Relaxed structures: Pd7Ag5

In Pd7Ag5, one Pd atom in 21 (site 1 of 5) was replaced by Li or Pt. All runs used one cell of 36 atoms, in which the atoms and the lattice relaxed.

Pd7Ag5 (Pmm2), relaxed in HISS:
{"group": "Pmm2", "cell": {"a": 2.818, "b": 8.407, "c": 8.085}, "sites": [["Ag", "1d", 0.5, 0.5, 0.248], ["Ag", "2g", 0, 0.332, 0.9911], ["Ag", "2h", 0.5, 0.1647, 0.7378], ["Pd", "1a", 0, 0, 0.4845], ["Pd", "1a", 0, 0, 0.9957], ["Pd", "1d", 0.5, 0.5, 0.7375], ["Pd", "2g", 0, 0.332, 0.4917], ["Pd", "2h", 0.5, 0.1667, 0.2416]]}

Pd7Ag5 (Pmm2), relaxed in HSE06:
{"group": "Pmm2", "cell": {"a": 2.815, "b": 8.415, "c": 8.078}, "sites": [["Ag", "1d", 0.5, 0.5, 0.2475], ["Ag", "2g", 0, 0.3322, 0.9907], ["Ag", "2h", 0.5, 0.1645, 0.7382], ["Pd", "1a", 0, 0, 0.4843], ["Pd", "1a", 0, 0, 0.9972], ["Pd", "1d", 0.5, 0.5, 0.7359], ["Pd", "2g", 0, 0.3319, 0.4915], ["Pd", "2h", 0.5, 0.1665, 0.2423]]}

Li substituting for Pd (site 1 of 5) in Pd7Ag5 (Pmm2), 1 in 21, relaxed in r2SCAN:
{"group": "Pmm2", "cell": {"a": 8.402, "b": 8.419, "c": 8.017}, "sites": [["Ag", "1d", 0.5, 0.5, 0.7548], ["Ag", "2e", 0.3301, 0, 0.0102], ["Ag", "2f", 0.1643, 0.5, 0.2613], ["Ag", "2h", 0.5, 0.1665, 0.7544], ["Ag", "4i", 0.164, 0.1664, 0.2619], ["Ag", "4i", 0.3319, 0.3327, 0.0098], ["Li", "1a", 0, 0, 0.9867], ["Pd", "1a", 0, 0, 0.5161], ["Pd", "1d", 0.5, 0.5, 0.2644], ["Pd", "2e", 0.3321, 0, 0.509], ["Pd", "2f", 0.1659, 0.5, 0.7583], ["Pd", "2g", 0, 0.3306, 0.0032], ["Pd", "2g", 0, 0.3334, 0.516], ["Pd", "2h", 0.5, 0.1664, 0.2646], ["Pd", "4i", 0.1658, 0.1656, 0.7578], ["Pd", "4i", 0.3325, 0.3337, 0.5089]]}

Li substituting for Pd (site 1 of 5) in Pd7Ag5 (Pmm2), 1 in 21, relaxed in PBEsol:
{"group": "Pmm2", "cell": {"a": 8.324, "b": 8.332, "c": 7.942}, "sites": [["Ag", "1d", 0.5, 0.5, 0.7556], ["Ag", "2e", 0.3302, 0, 0.0101], ["Ag", "2f", 0.1643, 0.5, 0.2608], ["Ag", "2h", 0.5, 0.1665, 0.7553], ["Ag", "4i", 0.164, 0.1665, 0.2612], ["Ag", "4i", 0.3321, 0.3327, 0.0099], ["Li", "1a", 0, 0, 0.9919], ["Pd", "1a", 0, 0, 0.5156], ["Pd", "1d", 0.5, 0.5, 0.2652], ["Pd", "2e", 0.3322, 0, 0.5091], ["Pd", "2f", 0.1658, 0.5, 0.7576], ["Pd", "2g", 0, 0.3313, 0.0023], ["Pd", "2g", 0, 0.3334, 0.5157], ["Pd", "2h", 0.5, 0.1665, 0.2653], ["Pd", "4i", 0.1655, 0.1656, 0.757], ["Pd", "4i", 0.3326, 0.3336, 0.509]]}

Li substituting for Pd (site 1 of 5) in Pd7Ag5 (Pmm2), 1 in 21, relaxed in HISS:
{"group": "Pmm2", "cell": {"a": 8.409, "b": 8.451, "c": 8.078}, "sites": [["Ag", "1d", 0.5, 0.5, 0.7536], ["Ag", "2e", 0.3298, 0, 0.01], ["Ag", "2f", 0.1647, 0.5, 0.2622], ["Ag", "2h", 0.5, 0.1665, 0.7531], ["Ag", "4i", 0.1647, 0.1665, 0.2639], ["Ag", "4i", 0.3315, 0.3328, 0.0094], ["Li", "1a", 0, 0, 0.9772], ["Pd", "1a", 0, 0, 0.5167], ["Pd", "1d", 0.5, 0.5, 0.2617], ["Pd", "2e", 0.3325, 0, 0.5088], ["Pd", "2f", 0.1661, 0.5, 0.7601], ["Pd", "2g", 0, 0.3298, 0.0058], ["Pd", "2g", 0, 0.3336, 0.5161], ["Pd", "2h", 0.5, 0.1664, 0.2621], ["Pd", "4i", 0.1667, 0.166, 0.7589], ["Pd", "4i", 0.3327, 0.334, 0.5088]]}

Li substituting for Pd (site 1 of 5) in Pd7Ag5 (Pmm2), 1 in 21, relaxed in HSE06:
{"group": "Pmm2", "cell": {"a": 8.413, "b": 8.447, "c": 8.067}, "sites": [["Ag", "1d", 0.5, 0.5, 0.7538], ["Ag", "2e", 0.3297, 0, 0.01], ["Ag", "2f", 0.1645, 0.5, 0.2619], ["Ag", "2h", 0.5, 0.1665, 0.7534], ["Ag", "4i", 0.1644, 0.1665, 0.2632], ["Ag", "4i", 0.3316, 0.3328, 0.0096], ["Li", "1a", 0, 0, 0.9808], ["Pd", "1a", 0, 0, 0.5169], ["Pd", "1d", 0.5, 0.5, 0.2631], ["Pd", "2e", 0.3323, 0, 0.509], ["Pd", "2f", 0.1659, 0.5, 0.7592], ["Pd", "2g", 0, 0.3302, 0.0043], ["Pd", "2g", 0, 0.3336, 0.5163], ["Pd", "2h", 0.5, 0.1664, 0.2633], ["Pd", "4i", 0.1662, 0.1659, 0.7583], ["Pd", "4i", 0.3325, 0.3339, 0.5089]]}

Pt substituting for Pd (site 1 of 5) in Pd7Ag5 (Pmm2), 1 in 21, relaxed in r2SCAN:
{"group": "Pmm2", "cell": {"a": 8.415, "b": 8.418, "c": 8.026}, "sites": [["Ag", "1d", 0.5, 0.5, 0.2466], ["Ag", "2f", 0.1667, 0.5, 0.2462], ["Ag", "2g", 0, 0.3336, 0.9897], ["Ag", "2h", 0.5, 0.1641, 0.7388], ["Ag", "4i", 0.1664, 0.1641, 0.7393], ["Ag", "4i", 0.3338, 0.3331, 0.9899], ["Pd", "1a", 0, 0, 0.4845], ["Pd", "1d", 0.5, 0.5, 0.7337], ["Pd", "2e", 0.3327, 0, 0.9984], ["Pd", "2e", 0.3332, 0, 0.4847], ["Pd", "2f", 0.1668, 0.5, 0.7337], ["Pd", "2g", 0, 0.3318, 0.4912], ["Pd", "2h", 0.5, 0.1666, 0.2432], ["Pd", "4i", 0.1669, 0.1668, 0.2427], ["Pd", "4i", 0.3331, 0.3315, 0.491], ["Pt", "1a", 0, 0, 0.0025]]}

Pt substituting for Pd (site 1 of 5) in Pd7Ag5 (Pmm2), 1 in 21, relaxed in PBEsol:
{"group": "Pmm2", "cell": {"a": 8.328, "b": 8.34, "c": 7.952}, "sites": [["Ag", "1d", 0.5, 0.5, 0.2456], ["Ag", "2f", 0.1667, 0.5, 0.2454], ["Ag", "2g", 0, 0.3338, 0.9896], ["Ag", "2h", 0.5, 0.1641, 0.7393], ["Ag", "4i", 0.1665, 0.1642, 0.7396], ["Ag", "4i", 0.3337, 0.3333, 0.9897], ["Pd", "1a", 0, 0, 0.4849], ["Pd", "1d", 0.5, 0.5, 0.7329], ["Pd", "2e", 0.3328, 0, 0.9988], ["Pd", "2e", 0.3332, 0, 0.4851], ["Pd", "2f", 0.1668, 0.5, 0.7329], ["Pd", "2g", 0, 0.3319, 0.491], ["Pd", "2h", 0.5, 0.1664, 0.2436], ["Pd", "4i", 0.1669, 0.1666, 0.2432], ["Pd", "4i", 0.3332, 0.3316, 0.4908], ["Pt", "1a", 0, 0, 0.0022]]}

Pt substituting for Pd (site 1 of 5) in Pd7Ag5 (Pmm2), 1 in 21, relaxed in HISS:
{"group": "Pmm2", "cell": {"a": 8.413, "b": 8.45, "c": 8.078}, "sites": [["Ag", "1d", 0.5, 0.5, 0.7513], ["Ag", "2e", 0.3328, 0, 0.0094], ["Ag", "2f", 0.1645, 0.5, 0.2623], ["Ag", "2h", 0.5, 0.1667, 0.7518], ["Ag", "4i", 0.1643, 0.1661, 0.2611], ["Ag", "4i", 0.3324, 0.3337, 0.0092], ["Pd", "1a", 0, 0, 0.5159], ["Pd", "1d", 0.5, 0.5, 0.2634], ["Pd", "2e", 0.3317, 0, 0.5083], ["Pd", "2f", 0.1667, 0.5, 0.7586], ["Pd", "2g", 0, 0.3322, 0.0044], ["Pd", "2g", 0, 0.333, 0.5155], ["Pd", "2h", 0.5, 0.1668, 0.2634], ["Pd", "4i", 0.1668, 0.1668, 0.7593], ["Pd", "4i", 0.3314, 0.3329, 0.5085], ["Pt", "1a", 0, 0, 0.9987]]}

Pt substituting for Pd (site 1 of 5) in Pd7Ag5 (Pmm2), 1 in 21, relaxed in HSE06:
{"group": "Pmm2", "cell": {"a": 8.422, "b": 8.442, "c": 8.072}, "sites": [["Ag", "1d", 0.5, 0.5, 0.7519], ["Ag", "2e", 0.3331, 0, 0.0098], ["Ag", "2f", 0.1643, 0.5, 0.2619], ["Ag", "2h", 0.5, 0.1666, 0.7523], ["Ag", "4i", 0.1642, 0.1662, 0.261], ["Ag", "4i", 0.3326, 0.3337, 0.0096], ["Pd", "1a", 0, 0, 0.5161], ["Pd", "1d", 0.5, 0.5, 0.265], ["Pd", "2e", 0.3316, 0, 0.5085], ["Pd", "2f", 0.1666, 0.5, 0.7578], ["Pd", "2g", 0, 0.3323, 0.0028], ["Pd", "2g", 0, 0.333, 0.5157], ["Pd", "2h", 0.5, 0.1668, 0.265], ["Pd", "4i", 0.1667, 0.1669, 0.7585], ["Pd", "4i", 0.3313, 0.333, 0.5088], ["Pt", "1a", 0, 0, 0.9975]]}
